Relaxed structures: TaFe2Pb3O9

One point defect at a time was put into TaFe2Pb3O9: O vacancy (next to 2 Fe); Fe vacancy; Pb vacancy (site 2 of 2). The perfect cell has 30 atoms. Its lattice was held, and the atoms relaxed.

TaFe2Pb3O9 (P-3m1), spin-polarized, relaxed in r2SCAN:
{"group": "P-3m1", "cell": {"a": 5.588, "c": 6.877}, "sites": [["Fe", "2d", "1/3", "2/3", 0.8313], ["O", "3e", 0, 0.5, 0], ["O", "6i", 0.1658, 0.3316, 0.6692], ["Pb", "1a", 0, 0, 0], ["Pb", "2d", "1/3", "2/3", 0.3011], ["Ta", "1b", 0, 0, 0.5]]}

TaFe2Pb3O9 (P-3m1), spin-polarized, relaxed in PBEsol:
{"group": "P-3m1", "cell": {"a": 5.518, "c": 6.783}, "sites": [["Fe", "2d", "1/3", "2/3", 0.8399], ["O", "3e", 0, 0.5, 0], ["O", "6i", 0.168, 0.336, 0.6708], ["Pb", "1a", 0, 0, 0], ["Pb", "2d", "1/3", "2/3", 0.3128], ["Ta", "1b", 0, 0, 0.5]]}

A neutral O vacancy (next to 2 Fe) in TaFe2Pb3O9 (P-3m1), 30-atom cell, spin-polarized, relaxed in r2SCAN:
{"group": "C2/m", "cell": {"a": 9.678, "b": 5.588, "c": 13.754, "beta": 90.0}, "sites": [["Fe", "4i", 0.1623, 0.5, 0.4137], ["Fe", "4i", 0.1819, 0.5, 0.9101], ["O", "2d", 0, 0.5, 0.5], ["O", "4e", 0.25, 0.25, 0], ["O", "4f", 0.25, 0.25, 0.5], ["O", "4i", 0.1795, 0, 0.1811], ["O", "4i", 0.1817, 0, 0.6854], ["O", "8j", 0.0571, 0.254, 0.8502], ["O", "8j", 0.0669, 0.2477, 0.334], ["Pb", "2a", 0, 0, 0], ["Pb", "2c", 0, 0, 0.5], ["Pb", "4i", 0.1605, 0.5, 0.1633], ["Pb", "4i", 0.1672, 0.5, 0.6415], ["Ta", "4i", 0.0045, 0, 0.7521]]}

A neutral O vacancy (next to 2 Fe) in TaFe2Pb3O9 (P-3m1), 30-atom cell, spin-polarized, relaxed in PBEsol (doubtful):
{"group": "C2/m", "cell": {"a": 9.557, "b": 5.518, "c": 13.566, "beta": 90.0}, "sites": [["Fe", "4i", 0.1624, 0.5, 0.5803], ["Fe", "4i", 0.1773, 0.5, 0.0835], ["O", "2d", 0, 0.5, 0.5], ["O", "4e", 0.25, 0.25, 0], ["O", "4f", 0.25, 0.25, 0.5], ["O", "4i", 0.1714, 0, 0.8254], ["O", "4i", 0.1816, 0, 0.3229], ["O", "8j", 0.0708, 0.2555, 0.154], ["O", "8j", 0.0713, 0.2521, 0.664], ["Pb", "2a", 0, 0, 0], ["Pb", "2c", 0, 0, 0.5], ["Pb", "4i", 0.1648, 0.5, 0.832], ["Pb", "4i", 0.1689, 0.5, 0.3498], ["Ta", "4i", 0.0038, 0, 0.249]]}

A neutral Fe vacancy in TaFe2Pb3O9 (P-3m1), 30-atom cell, spin-polarized, relaxed in r2SCAN:
29
Lattice="5.5879 0 0 -2.7939 4.8392 0 0 0 13.7542" pbc="T T T"
Fe 2.794 1.613 1.039
O 1.445 0.834 2.139
O 4.143 0.834 2.139
O 2.794 3.171 2.139
Pb 0 3.226 2.905
Ta 0 0 3.253
O 0 1.537 4.457
O -1.463 4.071 4.457
O 1.463 4.071 4.457
Pb 2.794 1.613 4.964
Pb 0 0 6.597
O 2.794 0.159 7.064
O 1.535 2.34 7.064
O 4.053 2.34 7.064
Fe 2.794 1.613 8.092
Pb 0 3.226 8.672
O 1.428 0.824 9.215
O 4.16 0.824 9.215
O 2.794 3.191 9.215
Ta 0 0 10.305
O 0 1.587 11.52
O -1.42 4.046 11.52
O 1.42 4.046 11.52
Pb 2.794 1.613 11.596
Fe 0 3.226 12.614
Pb 0 0 13.681
O 2.794 0.094 13.715
O 1.478 2.373 13.715
O 4.11 2.373 13.715

A neutral Fe vacancy in TaFe2Pb3O9 (P-3m1), 30-atom cell, spin-polarized, relaxed in PBEsol:
29
Lattice="5.518 0 0 -2.759 4.7787 0 0 0 13.566" pbc="T T T"
Fe 2.759 1.593 1.056
O 1.44 0.832 2.052
O 4.078 0.832 2.052
O 2.759 3.115 2.052
Pb 0 3.186 2.624
Ta 0 0 3.313
O 0 1.554 4.389
O -1.413 4.002 4.389
O 1.413 4.002 4.389
Pb 2.759 1.593 4.884
Pb 0 0 6.57
O 2.759 0.144 6.973
O 1.504 2.317 6.973
O 4.014 2.317 6.973
Fe 2.759 1.593 7.972
Pb 0 3.186 8.633
O 1.404 0.81 9.126
O 4.114 0.81 9.126
O 2.759 3.158 9.126
Ta 0 0 10.19
O 0 1.633 11.402
Pb 2.759 1.593 11.441
O -1.345 3.962 11.402
O 1.345 3.962 11.402
Fe 0 3.186 12.481
Pb 0 0 13.548
O 2.759 0.018 13.463
O 1.395 2.38 13.463
O 4.123 2.38 13.463

A neutral Pb vacancy (site 2 of 2) in TaFe2Pb3O9 (P-3m1), 30-atom cell, spin-polarized, relaxed in r2SCAN:
29
Lattice="5.5879 0 0 -2.7939 4.8392 0 0 0 13.7542" pbc="T T T"
Fe 2.794 1.613 1.152
O 1.423 0.822 2.315
O 4.165 0.822 2.315
O 2.794 3.196 2.315
Ta 0 0 3.276
Pb 2.794 1.613 4.383
O 0 1.549 4.699
O -1.452 4.064 4.699
O 1.452 4.064 4.699
Fe 0 3.226 5.55
Pb 0 0 6.667
O 2.794 0.08 7.049
O 1.466 2.38 7.049
O 4.122 2.38 7.049
Fe 2.794 1.613 7.995
Pb 0 3.226 8.962
O 1.425 0.823 9.231
O 4.162 0.823 9.231
O 2.794 3.193 9.231
Ta 0 0 10.3
O 0 1.616 11.532
O -1.394 4.031 11.532
O 1.394 4.031 11.532
Pb 2.794 1.613 11.568
Fe 0 3.226 12.713
Pb 0 0 13.668
O -1.369 2.436 13.653
O 1.369 2.436 13.653
O 0 4.807 13.653

A neutral Pb vacancy (site 2 of 2) in TaFe2Pb3O9 (P-3m1), 30-atom cell, spin-polarized, relaxed in PBEsol:
29
Lattice="5.518 0 0 -2.759 4.7787 0 0 0 13.566" pbc="T T T"
Pb 0 0 0.038
Fe 2.759 1.593 1.136
O 1.411 0.814 2.25
O 4.107 0.814 2.25
O 2.759 3.15 2.25
Ta 0 0 3.273
Pb 2.759 1.593 4.459
O 0 1.581 4.615
O -1.39 3.988 4.615
O 1.39 3.988 4.615
Fe 0 3.186 5.608
Pb 0 0 6.664
O -1.376 2.392 6.805
O 1.376 2.392 6.805
O 0 4.774 6.805
Fe 2.759 1.593 7.872
Pb 0 3.186 8.854
O 1.399 0.808 9.026
O 4.119 0.808 9.026
O 2.759 3.163 9.026
Ta 0 0 10.192
O 0 1.606 11.359
O -1.368 3.976 11.359
O 1.368 3.976 11.359
Pb 2.759 1.593 11.5
Fe 0 3.186 12.563
O 2.759 0.04 13.537
O 1.414 2.369 13.537
O 4.104 2.369 13.537
